SrPdP (P213)

The starting structure is a calculated one from the Alexandria database (agm002179065).

We optimised the atoms and lattice with plane-wave r2SCAN in our DFT code, keeping the symmetry. We then ran the hybrid HSE06 (our DFT code) on the result. For comparison we relaxed it with PBEsol (our DFT code) and the machine-learned potential PET-OMat-S.

Computing times, on virtual CPUs of a shared AMD EPYC server
Method | k-points | One run
r2SCAN (our DFT code) | 5×5×5 | 53 s on 1 CPU
r2SCAN (VASP) | 5×5×5 | not given
PBEsol (our DFT code) | 5×5×5 | 26 s on 1 CPU
r2SCAN+SOC (our DFT code) | 5×5×5 | 94 s on 2 CPUs
HSE06 (our DFT code) | 5×5×5 | 2.4 min on 6 CPUs
PET-OMat-S | n/a | under 1 s on 1 CPU
One run is the wall time to compute the 12-atom cell from scratch, at fixed geometry with those k-points, plus any analysis of its bands, orbitals and charges, which differs between methods.

The formation energy's elemental references include orthorhombic P. HSE06 tends to make a metal's bands too wide and its moments too large, so a GGA is often nearer to measurement. The density of states is a broadened average over interpolated bands, and can be 20% or more from the value at the Fermi level itself.

{"space_group": "P213 (No. 198)", "abc_angstrom": [6.425, 6.425, 6.425], "angles": [90, 90, 90], "sites": [["P", "4a", 0.1781, 0.3219, 0.6781], ["Sr", "4a", 0.1018, 0.1018, 0.1018], ["Pd", "4a", 0.4077, 0.4077, 0.4077]]}

Property | r2SCAN | HSE06 | PBEsol | PET-OMat-S
Formation energy (eV/atom) | −1.105 | n/a | −1.034 | −0.999
Volume per atom (Å³) | 22.10 | n/a | 21.48 | 22.47
Bulk modulus (GPa) | n/a | n/a | 82 | 73
Density of states within 0.4 eV of E_F (states/eV per atom) | 0.37 | 0.30 | 0.39 | n/a
Shear modulus (GPa) | n/a | n/a | 29 | 21
Debye temperature from elasticity (K) | n/a | n/a | 270 | 231
Highest phonon at Γ (cm⁻¹) | n/a | n/a | 347 | 313

It has no band gap in r2SCAN, and the states at the Fermi level are mainly P p and Pd d. It has none in HSE06 either.

At 0 K, PBEsol finds no imaginary vibration at the zone centre.